Relaxed structures: SiGe

Shear strain was applied to SiGe between [11-20] and [0001]. The strain is the decrease of the right angle between them, in hundredths of a radian. Only the atoms relaxed in the strained cells.

SiGe (P63mc), +1.2% shear strain between [11-20] and [0001], relaxed in HSE06 (our DFT code):
{"group": "Cc", "cell": {"a": 3.91, "b": 6.773, "c": 6.455, "beta": 90.69}, "sites": [["Ge", "4a", 0.4993, 0.1667, 0.4371], ["Si", "4a", 0.0007, 0.3333, 0.5629]]}

SiGe (P63mc), +1.2% shear strain between [11-20] and [0001], relaxed in PBEsol (our DFT code):
{"group": "Cc", "cell": {"a": 3.902, "b": 6.758, "c": 6.442, "beta": 90.69}, "sites": [["Ge", "4a", 0.0008, 0.3334, 0.0629], ["Si", "4a", 0.4992, 0.1667, 0.9371]]}

SiGe (P63mc), +1.2% shear strain between [11-20] and [0001], relaxed in r2SCAN (our DFT code):
{"group": "Cc", "cell": {"a": 3.905, "b": 6.763, "c": 6.453, "beta": 90.69}, "sites": [["Ge", "4a", 0.0007, 0.3333, 0.063], ["Si", "4a", 0.4993, 0.1667, 0.937]]}

SiGe (P63mc), +1.2% shear strain between [11-20] and [0001], relaxed in rSCAN (GPAW):
{"group": "Cc", "cell": {"a": 3.91, "b": 6.773, "c": 6.463, "beta": 90.69}, "sites": [["Ge", "4a", 0.0007, 0.3333, 0.063], ["Si", "4a", 0.4993, 0.1667, 0.937]]}

SiGe (P63mc), +1.2% shear strain between [11-20] and [0001], relaxed in LDA (SIESTA):
{"group": "Cc", "cell": {"a": 3.891, "b": 6.739, "c": 6.422, "beta": 90.69}, "sites": [["Ge", "4a", 0.0008, 0.3334, 0.0629], ["Si", "4a", 0.4992, 0.1667, 0.9371]]}

SiGe (P63mc), +2.4% shear strain between [11-20] and [0001], relaxed in HSE06 (our DFT code):
{"group": "Cc", "cell": {"a": 3.91, "b": 6.773, "c": 6.455, "beta": 91.38}, "sites": [["Ge", "4a", 0.4986, 0.1666, 0.4371], ["Si", "4a", 0.0014, 0.3333, 0.5629]]}

SiGe (P63mc), +2.4% shear strain between [11-20] and [0001], relaxed in PBEsol (our DFT code):
{"group": "Cc", "cell": {"a": 3.902, "b": 6.758, "c": 6.442, "beta": 91.38}, "sites": [["Ge", "4a", 0.0015, 0.3334, 0.0629], ["Si", "4a", 0.4985, 0.1667, 0.9371]]}

SiGe (P63mc), +2.4% shear strain between [11-20] and [0001], relaxed in r2SCAN (our DFT code):
{"group": "Cc", "cell": {"a": 3.905, "b": 6.763, "c": 6.453, "beta": 91.38}, "sites": [["Ge", "4a", 0.0014, 0.3334, 0.063], ["Si", "4a", 0.4986, 0.1667, 0.937]]}

SiGe (P63mc), +2.4% shear strain between [11-20] and [0001], relaxed in rSCAN (GPAW):
{"group": "Cc", "cell": {"a": 3.911, "b": 6.773, "c": 6.464, "beta": 91.38}, "sites": [["Ge", "4a", 0.0015, 0.3334, 0.063], ["Si", "4a", 0.4985, 0.1667, 0.937]]}

SiGe (P63mc), +2.4% shear strain between [11-20] and [0001], relaxed in LDA (SIESTA):
{"group": "Cc", "cell": {"a": 3.891, "b": 6.739, "c": 6.422, "beta": 91.38}, "sites": [["Ge", "4a", 0.0016, 0.3334, 0.0629], ["Si", "4a", 0.4984, 0.1667, 0.9371]]}

SiGe (P63mc), +3.6% shear strain between [11-20] and [0001], relaxed in HSE06 (our DFT code):
{"group": "Cc", "cell": {"a": 3.911, "b": 6.773, "c": 6.456, "beta": 92.06}, "sites": [["Ge", "4a", 0.4978, 0.1666, 0.4371], ["Si", "4a", 0.0022, 0.3333, 0.5629]]}

SiGe (P63mc), +3.6% shear strain between [11-20] and [0001], relaxed in PBEsol (our DFT code):
{"group": "Cc", "cell": {"a": 3.902, "b": 6.758, "c": 6.443, "beta": 92.06}, "sites": [["Ge", "4a", 0.4977, 0.1665, 0.437], ["Si", "4a", 0.0023, 0.3333, 0.563]]}

SiGe (P63mc), +3.6% shear strain between [11-20] and [0001], relaxed in r2SCAN (our DFT code):
{"group": "Cc", "cell": {"a": 3.905, "b": 6.763, "c": 6.454, "beta": 92.06}, "sites": [["Ge", "4a", 0.0022, 0.3334, 0.0631], ["Si", "4a", 0.4978, 0.1667, 0.9369]]}

SiGe (P63mc), +3.6% shear strain between [11-20] and [0001], relaxed in LDA (Quantum ESPRESSO):
{"group": "Cc", "cell": {"a": 3.87, "b": 6.702, "c": 6.395, "beta": 92.06}, "sites": [["Ge", "4a", 0.0023, 0.3335, 0.063], ["Si", "4a", 0.4977, 0.1668, 0.937]]}

SiGe (P63mc), +3.6% shear strain between [11-20] and [0001], relaxed in rSCAN (GPAW):
{"group": "Cc", "cell": {"a": 3.911, "b": 6.773, "c": 6.464, "beta": 92.06}, "sites": [["Ge", "4a", 0.4978, 0.1666, 0.4369], ["Si", "4a", 0.0022, 0.3333, 0.5631]]}
